Relaxed structures: NiBiSe

The outermost plane of Bi on both faces of a (001) film of NiBiSe was replaced by As, In or Sb. The film has 18 atoms in its cell. They relaxed, at the in-plane lattice that an earlier step gave it.

A (001) film of NiBiSe, about 9 Å thick, relaxed in PBEsol:
18
Lattice="6.1481 0 0 0 6.1481 0 0 0 20.8437" pbc="T T F"
Bi 5.844 5.567 6.567
Se 2.661 0.65 6.697
Ni 4.673 1.593 7.457
Ni 1.901 4.814 7.756
Bi 0.924 2.371 8.038
Se 4.088 3.841 7.997
Bi 3.744 0.667 9.679
Se 0.732 5.429 9.707
Ni 4.767 4.475 10.285
Ni 1.381 1.4 10.559
Se 5.417 2.355 11.136
Bi 2.404 3.741 11.165
Se 2.06 0.767 12.847
Bi 5.224 5.445 12.806
Ni 4.247 1.74 13.087
Ni 1.475 4.667 13.386
Se 3.487 3.724 14.146
Bi 0.304 2.493 14.277

A (001) film of NiBiSe, about 9 Å thick, with As for the outermost Bi, relaxed in PBEsol:
18
Lattice="6.1481 0 0 0 6.1481 0 0 0 20.7111" pbc="T T F"
Se 2.687 0.68 6.621
As 5.867 5.619 6.859
Ni 4.773 1.468 7.395
Ni 1.806 4.885 7.629
Se 4.14 3.866 7.881
Bi 0.982 2.374 7.979
Bi 3.737 0.642 9.606
Se 0.727 5.421 9.656
Ni 4.753 4.452 10.202
Ni 1.396 1.378 10.509
Se 5.421 2.347 11.055
Bi 2.411 3.716 11.105
Bi 5.166 5.448 12.732
Se 2.008 0.792 12.83
Ni 4.342 1.811 13.082
Ni 1.375 4.542 13.317
As 0.281 2.544 13.852
Se 3.461 3.754 14.09

A (001) film of NiBiSe, about 9 Å thick, with In for the outermost Bi, relaxed in PBEsol:
18
Lattice="6.1481 0 0 0 6.1481 0 0 0 20.7111" pbc="T T F"
Se 2.676 0.603 6.697
In 5.878 5.601 6.883
Ni 4.643 1.609 7.365
Ni 1.998 4.762 7.776
Se 4.082 3.774 7.917
Bi 0.912 2.397 7.975
Bi 3.712 0.679 9.598
Se 0.731 5.468 9.668
Ni 4.766 4.512 10.176
Ni 1.382 1.438 10.535
Se 5.417 2.394 11.043
Bi 2.436 3.753 11.113
Bi 5.236 5.471 12.736
Se 2.066 0.7 12.794
Ni 4.15 1.688 12.935
Ni 1.505 4.683 13.346
In 0.27 2.527 13.828
Se 3.473 3.677 14.015

A (001) film of NiBiSe, about 9 Å thick, with Sb for the outermost Bi, relaxed in PBEsol:
18
Lattice="6.1481 0 0 0 6.1481 0 0 0 20.7111" pbc="T T F"
Se 2.657 0.667 6.623
Sb 5.839 5.581 6.623
Ni 4.694 1.557 7.388
Ni 1.869 4.833 7.658
Se 4.092 3.849 7.908
Bi 0.934 2.371 7.976
Bi 3.74 0.657 9.607
Se 0.734 5.423 9.646
Ni 4.762 4.467 10.211
Ni 1.386 1.393 10.5
Se 5.414 2.349 11.065
Bi 2.408 3.731 11.104
Bi 5.214 5.445 12.735
Se 2.056 0.775 12.803
Ni 4.279 1.759 13.053
Ni 1.454 4.631 13.324
Sb 0.309 2.507 14.088
Se 3.491 3.741 14.088
